Tetragonal ScPd4InGa2 from first principles

ScPd4InGa2 was built from ScPd4ZnGa2 (P4/mmm) by replacing Zn by In.

How was it computed?
Structure relaxed by r2SCAN in our DFT code. Relaxed separately: the hybrid HSE06 (our DFT code), PBEsol (our DFT code) and the machine-learned potential MACE-MPA-0.

Computing times, on virtual CPUs of a shared AMD EPYC server
Method | k-points | One run
r2SCAN (our DFT code) | 8×8×6 | 48 s on 1 CPU
r2SCAN (GPAW) | 8×8×6 | not given
PBEsol (our DFT code) | 8×8×6 | 36 s on 1 CPU
r2SCAN+D3(BJ)-ATM (our DFT code) | 8×8×6 | 34 s on 1 CPU
OFR2 (VASP) | 8×8×6 | not given
HSE06 (our DFT code) | 7×7×5 | 40 s on 6 CPUs
MACE-MPA-0 | n/a | under 1 s on 1 CPU
One run is the wall time to compute the 8-atom cell from scratch, at fixed geometry with those k-points, plus any analysis of its bands, orbitals and charges, which differs between methods.

HSE06 tends to make a metal's bands too wide and its moments too large, so a GGA is often nearer to measurement. The density of states is a broadened average over interpolated bands, and can be 20% or more from the value at the Fermi level itself.

Where are the atoms?
data_ScPd4InGa2
_symmetry_space_group_name_H-M 'P4/mmm'
_symmetry_Int_Tables_number 123
_cell_length_a 4.496
_cell_length_b 4.496
_cell_length_c 6.328
_cell_angle_alpha 90
_cell_angle_beta 90
_cell_angle_gamma 90
loop_
_atom_site_label
_atom_site_fract_x
_atom_site_fract_y
_atom_site_fract_z
Sc1 0 0 0
In1 0.5 0.5 0.5
Ga1 0 0 0.5
Ga2 0.5 0.5 0
Pd1 0 0.5 0.2495

What does the calculation predict?
Property | r2SCAN | HSE06 | PBEsol | MACE-MPA-0
Formation energy (eV/atom) | −0.707 | −0.864 | −0.701 | −0.680
Volume per atom (Å³) | 15.99 | 16.08 | 15.70 | 16.46
Bulk modulus (GPa) | n/a | 138 | 147 | 123
Density of states at E_F (states/eV per atom) | 0.43 | 0.35 | 0.45 | n/a
Highest phonon at Γ (cm⁻¹) | n/a | 247 | 250 | 216

It has no band gap in r2SCAN. It has none in HSE06 either.

What is known of its stability?
At 0 K, HSE06 finds no imaginary vibration at the zone centre.